Relaxed structures: MoSe2

A second layer was laid on a sheet of MoSe2, in different stackings. The atoms and the in-plane lattice relaxed, and the threefold axis kept the layers from sliding.

A sheet of MoSe2, two layers, parallel, Se over a hollow, relaxed in PBE+D3(BJ) (VASP):
6
Lattice="3.2828 0 0 -1.6414 2.843 0 0 0 22.7083" pbc="T T F"
Se 0 0 6.498
Mo 1.641 0.948 8.175
Se 0 0 9.849
Se 0 1.895 12.859
Mo 0 0 14.534
Se 0 1.895 16.21
